Relaxed structures: NbMoN2

Films of NbMoN2 with (11-20) faces were cut to different thicknesses. Each has the bulk's composition, and bare surfaces. The in-plane lattice was held at the bulk's, and all atoms relaxed.

The (11-20) surface of NbMoN2 (P-6m2), 4.4 Å film, relaxed in PBE (VASP):
12
Lattice="5.5029 0 0 0 5.1247 0 0 0 15.9565" pbc="T T F"
N 1.403 2.529 6.509
N 4.1 2.529 6.509
Nb 0 1.122 6.569
Mo 2.751 4.002 6.78
N 1.291 0.096 7.978
N 4.212 0.096 7.978
Mo 2.751 1.535 7.978
Nb 0 3.532 7.978
Mo 2.751 4.002 9.177
Nb 0 1.122 9.388
N 1.403 2.529 9.447
N 4.1 2.529 9.447

The (11-20) surface of NbMoN2 (P-6m2), 5.9 Å film, relaxed in PBE (VASP):
16
Lattice="5.5029 0 0 0 5.1247 0 0 0 17.4347" pbc="T T F"
N 1.398 2.539 6.521
N 4.105 2.539 6.521
Nb 0 1.064 6.593
Mo 2.751 4.031 6.76
Nb 0 3.479 7.919
N 1.354 0.048 7.99
N 4.149 0.048 7.99
Mo 2.751 1.625 7.957
N 1.354 2.611 9.445
N 4.149 2.611 9.445
Nb 0 0.917 9.516
Mo 2.751 4.187 9.478
Mo 2.751 1.469 10.675
Nb 0 3.626 10.841
N 1.398 5.101 10.913
N 4.105 5.101 10.913

The (11-20) surface of NbMoN2 (P-6m2), 7.4 Å film, relaxed in PBE (VASP):
20
Lattice="5.5029 0 0 0 5.1247 0 0 0 18.913" pbc="T T F"
N 1.4 2.526 6.504
N 4.103 2.526 6.504
Nb 0 1.07 6.585
Mo 2.751 4.022 6.737
Nb 0 3.47 7.921
N 1.383 0.03 8.004
N 4.12 0.03 8.004
Mo 2.751 1.611 7.954
Nb 0 0.901 9.456
N 1.367 2.605 9.456
N 4.136 2.605 9.456
Mo 2.751 4.314 9.456
N 1.383 0.03 10.909
N 4.12 0.03 10.909
Mo 2.751 1.611 10.959
Nb 0 3.47 10.991
Mo 2.751 4.022 12.176
Nb 0 1.07 12.328
N 1.4 2.526 12.409
N 4.103 2.526 12.409

The (11-20) surface of NbMoN2 (P-6m2), 8.9 Å film, relaxed in PBE (VASP):
24
Lattice="5.5029 0 0 0 5.1247 0 0 0 20.3912" pbc="T T F"
N 1.399 2.518 6.507
N 4.104 2.518 6.507
Nb 0 1.059 6.59
Mo 2.751 4.019 6.77
Mo 2.751 1.591 7.937
Nb 0 3.475 7.904
N 1.385 0.016 8.022
N 4.118 0.016 8.022
N 1.381 2.605 9.45
N 4.122 2.605 9.45
Nb 0 0.886 9.48
Mo 2.751 4.312 9.507
N 1.381 0.043 10.941
N 4.122 0.043 10.941
Mo 2.751 1.75 10.884
Nb 0 3.449 10.912
N 1.385 2.578 12.369
N 4.118 2.578 12.369
Nb 0 0.912 12.487
Mo 2.751 4.154 12.455
Mo 2.751 1.457 13.621
Nb 0 3.622 13.802
N 1.399 5.081 13.884
N 4.104 5.081 13.884
